Relaxed structures: GeSi2

One point defect at a time was put into GeSi2: Si vacancy (site 2 of 8); Si vacancy (site 8 of 8). The perfect cell has 36 atoms. Its lattice was held, and the atoms relaxed.

GeSi2 (Cm), relaxed in PBEsol (GPAW):
{"group": "Cm", "cell": {"a": 14.482, "b": 3.89, "c": 9.293, "beta": 106.01}, "sites": [["Ge", "2a", 0.0754, 0, 0.593], ["Ge", "2a", 0.2025, 0, 0.4636], ["Ge", "2a", 0.2562, 0, 0.0763], ["Ge", "2a", 0.3687, 0.5, 0.7982], ["Si", "2a", 0.0339, 0.5, 0.1329], ["Si", "2a", 0.0898, 0.5, 0.7481], ["Si", "2a", 0.1289, 0, 0.1989], ["Si", "2a", 0.2418, 0.5, 0.9212], ["Si", "2a", 0.3012, 0.5, 0.5313], ["Si", "2a", 0.4113, 0, 0.258], ["Si", "2a", 0.423, 0.5, 0.4066], ["Si", "2a", 0.4672, 0, 0.8718]]}

A neutral Si vacancy (site 2 of 8) in GeSi2 (Cm), 36-atom cell, spin-polarized, relaxed in PBEsol (GPAW):
35
Lattice="-2.5628 0 8.9329 -7.2409 -5.8348 0.0007 7.2409 -5.8348 -0.0007" pbc="T T T"
Ge 3.536 -7.782 0.698
Ge -3.75 -5.835 0.691
Ge 3.536 -3.888 0.698
Si 0.119 -9.706 1.231
Si 0.167 -5.835 1.194
Si 0.119 -1.963 1.231
Si 1.377 -7.772 1.807
Si -5.91 -5.835 1.77
Si 1.377 -3.898 1.807
Si -1.941 -5.835 2.28
Si -1.964 -9.772 2.387
Si -1.964 -1.898 2.387
Si -2.154 -7.773 3.646
Si -2.154 -3.897 3.646
Ge 1.882 -7.702 4.161
Ge -5.665 -5.835 4.156
Ge 1.882 -3.968 4.161
Si -4.274 -7.741 4.745
Si 3.402 -5.835 4.682
Si -4.274 -3.928 4.745
Ge -8.065 -5.835 5.088
Ge -0.376 -7.756 5.289
Ge -0.376 -3.913 5.289
Si -0.658 -9.748 6.627
Si -0.658 -1.922 6.627
Si -0.604 -5.835 6.695
Ge -3.963 -7.764 7.129
Ge 3.326 -5.835 7.121
Ge -3.963 -3.906 7.129
Si -2.717 -9.699 7.81
Si -2.702 -5.835 7.795
Si -2.717 -1.971 7.81
Si -6.122 -7.748 8.201
Si 1.158 -5.835 8.231
Si -6.122 -3.922 8.201

A neutral Si vacancy (site 8 of 8) in GeSi2 (Cm), 36-atom cell, spin-polarized, relaxed in PBEsol (GPAW):
35
Lattice="-2.5628 0 8.9329 -7.2409 -5.8348 0.0007 7.2409 -5.8348 -0.0007" pbc="T T T"
Ge -3.713 -5.839 0.685
Ge 3.528 -3.885 0.684
Ge 3.267 -7.78 0.868
Si 0.237 -9.657 1.215
Si 0.237 -5.902 1.215
Si 0.11 -1.945 1.195
Si -5.879 -5.816 1.784
Si 1.362 -3.909 1.783
Si -1.895 -9.72 2.286
Si -1.895 -5.84 2.286
Si -1.995 -1.945 2.313
Si -2.147 -7.78 3.622
Si 5.097 -5.821 3.639
Si -2.144 -3.903 3.64
Ge 1.735 -7.78 3.797
Ge -5.48 -5.833 4.148
Ge 1.761 -3.892 4.147
Si 2.976 -5.879 4.703
Si -4.265 -3.846 4.704
Si -4.222 -7.78 4.75
Ge -0.355 -7.78 5.223
Ge -7.654 -5.836 5.308
Ge -0.413 -3.889 5.307
Si -0.598 -9.706 6.666
Si -0.598 -5.853 6.666
Si -0.622 -1.945 6.69
Ge -3.938 -7.78 7.137
Ge 3.246 -5.86 7.153
Ge -3.995 -3.865 7.154
Si -2.682 -9.71 7.814
Si -2.682 -5.85 7.814
Si -2.714 -1.945 7.797
Si -6.095 -7.78 8.225
Si 1.091 -5.892 8.299
Si -6.15 -3.833 8.3
